Computed properties of In4Al2P5As (P3m1)

This crystal was built from In4Ga2P5As (P3m1; itself made from InP by substitution) by replacing Ga by Al.

Method
r2SCAN: meta-GGA DFT (VASP), gave the structure
G0W0@r2SCAN: many-body GW (VASP), at the r2SCAN geometry

Computing times, on virtual CPUs of a shared Intel Xeon server
Method | k-points | One run
r2SCAN (VASP) | 8×8×2 | not given
r2SCAN+D3(BJ) (GPAW) | 8×8×2 | 14 min on 8 CPUs
rMGGAC (VASP) | 8×8×2 | not given
PBEsol0 (VASP) | 4×4×1 | not given
HSE06 (VASP) | 4×4×1 | not given
G0W0@r2SCAN (VASP) | 5×5×1 | not given
evGW@r2SCAN (VASP) | 4×4×1 | not given
One run is the wall time to compute the 12-atom cell from scratch, at fixed geometry with those k-points, plus any analysis of its bands, orbitals and charges, which differs between methods.

The G0W0@r2SCAN gap is rough, as its basis and k-mesh aren't fully converged. The formation energy's elemental references include orthorhombic P.

Structure
data_In4Al2P5As
_symmetry_space_group_name_H-M 'P3m1'
_symmetry_Int_Tables_number 156
_cell_length_a 4.09
_cell_length_b 4.09
_cell_length_c 20.119
_cell_angle_alpha 90
_cell_angle_beta 90
_cell_angle_gamma 120
loop_
_atom_site_label
_atom_site_fract_x
_atom_site_fract_y
_atom_site_fract_z
P1 0 0 0.1255
P2 0.6667 0.3333 0.4578
P3 0 0 0.6292
P4 0.3333 0.6667 0.8018
P5 0.6667 0.3333 0.953
Al1 0.3333 0.6667 0.1595
Al2 0.6667 0.3333 0.8359
As1 0.3333 0.6667 0.2809
In1 0 0 0.998
In2 0.6667 0.3333 0.3315
In3 0 0 0.5026
In4 0.3333 0.6667 0.6742

Properties
Property | Method and value
Band gap (eV) | r2SCAN gives 1.24, G0W0@r2SCAN gives 1.57
Formation energy (eV/atom) | r2SCAN gives −0.456
Volume per atom (Å³) | r2SCAN gives 24.29
Harmonic-mean electron mass (m_e) | r2SCAN gives 0.114

In r2SCAN the gap is direct; the valence edge is mainly As p; the conduction edge is mainly P s and In s. evGW@r2SCAN tends to overestimate gaps. The self-consistent evGW@r2SCAN in the program VASP gives a band gap of 1.68 eV. WC in the program ABINIT disagrees on the band gap, giving 0.64 eV. The hybrid PBEsol0 in the program VASP disagrees on the band gap, giving 2.16 eV.

Stability
At 0 K, the machine-learned potential SevenNet-0+D3(BJ) finds no imaginary vibration in a supercell of 48 atoms.